BaReO3 (P63/mmc)

This crystal was derived from BaMnO3 (P63/mmc) by replacing Mn by Re.

Method
Quantum ESPRESSO relaxed the cell in PBEsol, with GBRV 1.5 ultrasoft PBEsol pseudopotentials, cutoffs of 45 Ry for the orbitals and 360 Ry for the density, and Gaussian smearing of 0.1 eV. A copy was also relaxed with the machine-learned potential SevenNet-l3i5.

Computing times, on virtual CPUs of a shared server
Method | k-points | One run
PBEsol (Quantum ESPRESSO) | 7×7×7 | 1.8 min on 4 CPUs
rSCAN (VASP) | 7×7×7 | not given
SevenNet-l3i5 | n/a | under 1 s on 1 CPU
One run is the wall time to compute the 10-atom cell from scratch, at fixed geometry with those k-points, plus any analysis of its bands, orbitals and charges, which differs between methods.

A machine-learned potential finds that this structure, once disturbed, distorts and gains at least 11 meV per atom. The density of states is a broadened average over interpolated bands, and can be 20% or more from the value at the Fermi level itself.

Properties
Method | Formation energy (eV/atom) | Volume per atom (Å³) | Density of states at E_F (states/eV per atom)
PBEsol | −2.006 | 14.74 | 0.15
SevenNet-l3i5 | n/a | 15.52 | n/a

It has no band gap in PBEsol, and the states at the Fermi level are mainly Re d and O p.

Stability
At 0 K, SevenNet-l3i5 finds it unstable against strain.

Structure
Hexagonal, P63/mmc (No. 194), with a = 5.671 Å, c = 5.293 Å
O 6h (0.1537, 0.3074, 1/4)
Re 2a (0, 0, 0)
Ba 2d (2/3, 1/3, 1/4)